Computed properties of NbWRh3Co3 (P-4m2)

NbWRh3Co3 was modelled from TiWRh3Co3 (P-4m2; itself made from TaCo3 by substitution) by replacing Ti by Nb.

Structure relaxed by PBE in a DFT program. Relaxed separately: the machine-learned potential SevenNet-0.

Computing times, on virtual CPUs of a shared Intel Xeon (Granite Rapids) server
Method | k-points | Work | Runs | Total CPU time
PBE | 10×10×5 | 4 cells of 8 atoms, relaxed | 27 | 81 min
SevenNet-0 | n/a | 4 cells of 8 atoms, relaxed, with phonons and elastic constants | 138 | 0.8 min
This crystal was computed as one of a series. A total includes any relaxation, mostly from another method's geometry, and further runs for band edges, spin states, other properties or references, whose cells and meshes can differ.

The density of states is a broadened average over interpolated bands, and can be 20% or more from the value at the Fermi level itself. The spins were started parallel, and another order may lie lower.

The crystal is tetragonal (P-4m2). Its primitive cell in JSON:
{"lattice_angstrom": [[3.7484, 0.0, 0.0], [0.0, 3.7484, 0.0], [0.0, 0.0, 7.5509]], "species": ["Nb", "Co", "Co", "Co", "Rh", "Rh", "Rh", "W"], "fractional": [[0.0, 0.0, 0.5], [0.5, 0.5, 0.0], [0.0, 0.5, 0.2358], [0.5, 0.0, 0.7642], [0.5, 0.0, 0.2397], [0.5, 0.5, 0.5], [0.0, 0.5, 0.7603], [0.0, 0.0, 0.0]]}

At 0 K, SevenNet-0 finds no imaginary vibration in a supercell of 32 atoms.

Formation energy (eV/atom): PBE gives −0.245, SevenNet-0 gives −0.214
Spin moment per atom (μB): PBE gives 0.08
Volume per atom (Å³): PBE gives 13.26, SevenNet-0 gives 13.48
Bulk modulus (GPa): SevenNet-0 gives 212
Density of states at E_F (states/eV per atom): PBE gives 0.82

It has no band gap in PBE, and the states at the Fermi level are mainly Co d and Rh d.